Zn3Si2GeP6 (P31m)

Zn3Si2GeP6 was modelled from MgGeN2 (P3m1; itself made from AlN by substitution) by replacing 66.7% of the Ge by Si in an ordered pattern, then replacing N by P, then replacing Mg by Zn.

r2SCAN: meta-GGA DFT (VASP), gave the structure
PBEsol: plane-wave DFT (VASP), relaxed for itself
SevenNet-l3i5: machine-learned potential, relaxed for itself

Computing times, on virtual CPUs of a shared server
Method | k-points | One run
r2SCAN (VASP) | 5×6×6 | not given
r2SCAN (GPAW) | 5×6×6 | 11 min on 8 CPUs
PBEsol (VASP) | 5×6×6 | not given
TPSS (VASP) | 5×6×6 | not given
SevenNet-l3i5 | n/a | under 1 s on 1 CPU
One run is the wall time to compute the 12-atom cell from scratch, at fixed geometry with those k-points, plus any analysis of its bands, orbitals and charges, which differs between methods.

The density of states is a broadened average over interpolated bands, and can be 20% or more from the value at the Fermi level itself. The formation energy's elemental references include orthorhombic P. The k-mesh alone can make changes of about 3% in the density of states, so its trend here is hardly resolved. A review of the runs doubts the density of states, as the average over energy may be far from the value at the Fermi level itself, and can even change the other way.

Property | r2SCAN | PBEsol | SevenNet-l3i5
Formation energy (eV/atom) | −0.227 | −0.157 | −0.193
Volume per atom (Å³) | 19.41 | 19.21 | 20.03
Bulk modulus (GPa) | n/a | n/a | 60
Density of states within 0.4 eV of E_F (states/eV per atom) | 0.17 | 0.21 | n/a

It has no band gap in r2SCAN.

At 0 K, SevenNet-l3i5 finds no imaginary vibration at the zone centre.

The crystal is trigonal (P31m). Its primitive cell in POSCAR format:
Zn3Si2GeP6
1.0
0 0 6.2647
0 6.5528 0
-5.6749 3.2764 0
P Zn Si Ge
6 3 2 1
Direct
0.8709 0 0
0.8894 0.3333 0.3333
0.8709 0.6667 0.6667
0.3728 0.3333 0.6772
0.3728 0.6772 0.9895
0.3728 0.9895 0.3333
0.9848 0.3333 0.6696
0.9848 0.6696 0.9971
0.9848 0.9971 0.3333
0.5238 0 0
0.5238 0.6667 0.6667
0.5284 0.3333 0.3333